Relaxed structures: Pt2Si

One point defect at a time was put into Pt2Si: Si vacancy; Pt-on-Si antisite; Pt vacancy. The perfect cell has 24 atoms. Its lattice was held, and the atoms relaxed.

A neutral Si vacancy in Pt2Si (I4/mmm), 24-atom cell, relaxed in PBEsol (VASP):
{"group": "I4/mmm", "cell": {"a": 7.86, "c": 11.886}, "sites": [["Pt", "16n", 0, 0.2458, 0.1227], ["Pt", "16n", 0, 0.2501, 0.3749], ["Si", "2b", 0, 0, 0.5], ["Si", "4c", 0, 0.5, 0], ["Si", "8f", 0.25, 0.25, 0.25]]}
